Crystal record: Hf3Nb5Ru4 (I4/mmm)

This crystal was modelled from Ta2Ru (P4/mmm) by replacing Ta by Hf, then replacing 62.5% of the Hf by Nb in an ordered pattern.

How was it computed?
The geometry is from PBEsol (420 eV cutoff) under symmetry constraints. Values from the hybrid HSE06, the machine-learned potential MACE-MPA-0 and r2SCAN follow a separate relaxation.

Computing times, on virtual CPUs of a shared AMD EPYC server
Method | k-points | One run
PBEsol | 6×6×6 | 40 s on 1 CPU
r2SCAN | 6×6×6 | 53 s on 1 CPU
HSE06 | 6×6×6 | 46 s on 12 CPUs
HISS | 6×6×6 | 70 s on 12 CPUs
MACE-MPA-0 | n/a | under 1 s on 1 CPU
One run is the wall time to compute the 12-atom cell from scratch, at fixed geometry with those k-points, plus any analysis of its bands, orbitals and charges, which differs between methods.

PBEsol: This metal's shear constants change too much with the k-mesh or smearing to give. HSE06 tends to make a metal's bands too wide and its moments too large, so a GGA is often nearer to measurement. The density of states is a broadened average over interpolated bands, and can be 20% or more from the value at the Fermi level itself.

Where are the atoms?
{"space_group": "I4/mmm (No. 139)", "abc_angstrom": [4.491, 4.491, 20.082], "angles": [90, 90, 90], "sites": [["Ru", "8g", 0, 0.5, 0.0785], ["Nb", "2a", 0, 0, 0], ["Hf", "2b", 0, 0, 0.5], ["Hf", "4d", 0, 0.5, 0.25], ["Nb", "4e", 0, 0, 0.1574], ["Nb", "4e", 0, 0, 0.3434]]}

What does the calculation predict?
Property | PBEsol | HSE06 | MACE-MPA-0 | r2SCAN
Formation energy (eV/atom) | −0.242 | −0.374 | −0.269 | −0.297
Volume per atom (Å³) | 16.88 | 17.22 | 17.39 | 17.31
Bulk modulus (GPa) | 200 | n/a | 212 | 193
Density of states within 0.4 eV of E_F (states/eV per atom) | 0.82 | 0.44 | n/a | 0.71

It has no band gap in PBEsol, and the states at the Fermi level are mainly Nb d and Ru d. It has none in HSE06 or HISS either.

What is known of its stability?
At 0 K, PBEsol finds no imaginary vibration at the zone centre. Its PBEsol energy of mixing from Hf2Ru and Nb2Ru in the P4/mmm structure is +39 meV/atom.